Relaxed structures: LiAg2Al

Biaxial strain was applied to LiAg2Al in the (001) plane. Positive strain is tensile. The atoms and the rest of the lattice relaxed, so that the only stress is the imposed one.

LiAg2Al (P4/mmm), relaxed in r2SCAN (GPAW):
{"group": "P4/mmm", "cell": {"a": 3.185, "c": 6.151}, "sites": [["Ag", "2h", 0.5, 0.5, 0.248], ["Al", "1b", 0, 0, 0.5], ["Li", "1a", 0, 0, 0]]}

LiAg2Al (P4/mmm), relaxed in BLYP (SIESTA):
{"group": "P4/mmm", "cell": {"a": 3.28, "c": 6.34}, "sites": [["Ag", "2h", 0.5, 0.5, 0.2439], ["Al", "1b", 0, 0, 0.5], ["Li", "1a", 0, 0, 0]]}

LiAg2Al (P4/mmm), +0.5% biaxial strain in the (001) plane, relaxed in PBE (VASP):
{"group": "P4/mmm", "cell": {"a": 3.23, "c": 6.172}, "sites": [["Ag", "2h", 0.5, 0.5, 0.2479], ["Al", "1b", 0, 0, 0.5], ["Li", "1a", 0, 0, 0]]}

LiAg2Al (P4/mmm), +0.5% biaxial strain in the (001) plane, relaxed in BLYP (SIESTA):
{"group": "P4/mmm", "cell": {"a": 3.297, "c": 6.306}, "sites": [["Ag", "2h", 0.5, 0.5, 0.244], ["Al", "1b", 0, 0, 0.5], ["Li", "1a", 0, 0, 0]]}

LiAg2Al (P4/mmm), +1% biaxial strain in the (001) plane, relaxed in PBE (VASP):
{"group": "P4/mmm", "cell": {"a": 3.246, "c": 6.151}, "sites": [["Ag", "2h", 0.5, 0.5, 0.2482], ["Al", "1b", 0, 0, 0.5], ["Li", "1a", 0, 0, 0]]}

LiAg2Al (P4/mmm), +1% biaxial strain in the (001) plane, relaxed in BLYP (SIESTA):
{"group": "P4/mmm", "cell": {"a": 3.313, "c": 6.286}, "sites": [["Ag", "2h", 0.5, 0.5, 0.2443], ["Al", "1b", 0, 0, 0.5], ["Li", "1a", 0, 0, 0]]}

LiAg2Al (P4/mmm), +1.5% biaxial strain in the (001) plane, relaxed in PBE (VASP):
{"group": "P4/mmm", "cell": {"a": 3.262, "c": 6.133}, "sites": [["Ag", "2h", 0.5, 0.5, 0.2484], ["Al", "1b", 0, 0, 0.5], ["Li", "1a", 0, 0, 0]]}

LiAg2Al (P4/mmm), +1.5% biaxial strain in the (001) plane, relaxed in r2SCAN (GPAW):
{"group": "P4/mmm", "cell": {"a": 3.233, "c": 6.088}, "sites": [["Ag", "2h", 0.5, 0.5, 0.2492], ["Al", "1b", 0, 0, 0.5], ["Li", "1a", 0, 0, 0]]}

LiAg2Al (P4/mmm), +1.5% biaxial strain in the (001) plane, relaxed in BLYP (SIESTA):
{"group": "P4/mmm", "cell": {"a": 3.33, "c": 6.272}, "sites": [["Ag", "2h", 0.5, 0.5, 0.2447], ["Al", "1b", 0, 0, 0.5], ["Li", "1a", 0, 0, 0]]}

LiAg2Al (P4/mmm), +1.5% biaxial strain in the (001) plane, other dimensions held, relaxed in PBE (VASP):
{"group": "P4/mmm", "cell": {"a": 3.262, "c": 6.198}, "sites": [["Ag", "2h", 0.5, 0.5, 0.2493], ["Al", "1b", 0, 0, 0.5], ["Li", "1a", 0, 0, 0]]}

LiAg2Al (P4/mmm), +1.5% biaxial strain in the (001) plane, other dimensions held, relaxed in BLYP (SIESTA):
{"group": "P4/mmm", "cell": {"a": 3.33, "c": 6.338}, "sites": [["Ag", "2h", 0.5, 0.5, 0.2453], ["Al", "1b", 0, 0, 0.5], ["Li", "1a", 0, 0, 0]]}
